Relaxed structures: MgGeP2

In MgGeP2, one Ge atom in 8 was replaced by Be or Rh. All runs used one cell of 32 atoms, in which the atoms and the lattice relaxed.

MgGeP2 (I-42d), relaxed in vdW-DF-C09 (SIESTA):
{"group": "I-42d", "cell": {"a": 5.803, "c": 10.671}, "sites": [["Ge", "4b", 0, 0, 0.5], ["Mg", "4a", 0, 0, 0], ["P", "8d", 0.2231, 0.25, 0.625]]}

Be substituting for Ge in MgGeP2 (I-42d), 1 in 8, relaxed in r2SCAN (VASP) (doubtful: two programs disagree under PBEsol):
{"group": "I-4", "cell": {"a": 8.099, "c": 21.142}, "sites": [["Be", "2d", 0, 0.5, 0.75], ["Ge", "2a", 0, 0, 0], ["Ge", "2b", 0, 0, 0.5], ["Ge", "2c", 0, 0.5, 0.25], ["Ge", "8g", 0.2454, 0.7484, 0.8731], ["Mg", "4e", 0, 0, 0.2454], ["Mg", "4f", 0, 0.5, 0.5003], ["Mg", "8g", 0.2436, 0.2486, 0.8723], ["P", "8g", 0.0131, 0.2351, 0.5633], ["P", "8g", 0.0137, 0.7373, 0.3118], ["P", "8g", 0.0157, 0.2359, 0.063], ["P", "8g", 0.0182, 0.721, 0.8089]]}

Be substituting for Ge in MgGeP2 (I-42d), 1 in 8, relaxed in PBEsol (Quantum ESPRESSO) (doubtful: two programs disagree under PBEsol):
{"group": "I-4", "cell": {"a": 8.119, "c": 20.893}, "sites": [["Be", "2d", 0, 0.5, 0.75], ["Ge", "2a", 0, 0, 0], ["Ge", "2b", 0, 0, 0.5], ["Ge", "2c", 0, 0.5, 0.25], ["Ge", "8g", 0.2454, 0.748, 0.8729], ["Mg", "4e", 0, 0, 0.2444], ["Mg", "4f", 0, 0.5, 0.5], ["Mg", "8g", 0.242, 0.2489, 0.8714], ["P", "8g", 0.0126, 0.2353, 0.5635], ["P", "8g", 0.0133, 0.7379, 0.3117], ["P", "8g", 0.0155, 0.2358, 0.0634], ["P", "8g", 0.0193, 0.7195, 0.8076]]}

Rh substituting for Ge in MgGeP2 (I-42d), 1 in 8, spin-polarized, relaxed in r2SCAN (VASP):
{"group": "I-4", "cell": {"a": 8.143, "c": 21.121}, "sites": [["Ge", "2a", 0, 0, 0], ["Ge", "2b", 0, 0, 0.5], ["Ge", "2c", 0, 0.5, 0.25], ["Ge", "8g", 0.2478, 0.2501, 0.1251], ["Mg", "4e", 0, 0, 0.2502], ["Mg", "4f", 0, 0.5, 0.0005], ["Mg", "8g", 0.2458, 0.7469, 0.627], ["P", "8g", 0.0107, 0.2343, 0.0631], ["P", "8g", 0.0144, 0.7347, 0.3124], ["P", "8g", 0.0166, 0.2352, 0.5626], ["P", "8g", 0.0195, 0.7301, 0.8098], ["Rh", "2d", 0, 0.5, 0.75]]}

Rh substituting for Ge in MgGeP2 (I-42d), 1 in 8, spin-polarized, relaxed in PBEsol (Quantum ESPRESSO):
{"group": "I-4", "cell": {"a": 8.156, "c": 20.935}, "sites": [["Ge", "2a", 0, 0, 0], ["Ge", "2b", 0, 0, 0.5], ["Ge", "2c", 0, 0.5, 0.25], ["Ge", "8g", 0.2477, 0.2501, 0.125], ["Mg", "4e", 0, 0, 0.2495], ["Mg", "4f", 0, 0.5, 0.0008], ["Mg", "8g", 0.2448, 0.7461, 0.6278], ["P", "8g", 0.0096, 0.2341, 0.0634], ["P", "8g", 0.0144, 0.7353, 0.3122], ["P", "8g", 0.0165, 0.2354, 0.5625], ["P", "8g", 0.0205, 0.7285, 0.8093], ["Rh", "2d", 0, 0.5, 0.75]]}

Rh substituting for Ge in MgGeP2 (I-42d), 1 in 8, spin-polarized, relaxed in vdW-DF-C09 (SIESTA):
{"group": "I-4", "cell": {"a": 8.208, "c": 21.203}, "sites": [["Ge", "2a", 0, 0, 0], ["Ge", "2b", 0, 0, 0.5], ["Ge", "2c", 0, 0.5, 0.25], ["Ge", "8g", 0.2478, 0.2497, 0.125], ["Mg", "4e", 0, 0, 0.2496], ["Mg", "4f", 0, 0.5, 0.0007], ["Mg", "8g", 0.245, 0.7458, 0.628], ["P", "8g", 0.0078, 0.2357, 0.0635], ["P", "8g", 0.0132, 0.7367, 0.3122], ["P", "8g", 0.0146, 0.237, 0.5626], ["P", "8g", 0.0192, 0.7297, 0.8091], ["Rh", "2d", 0, 0.5, 0.75]]}
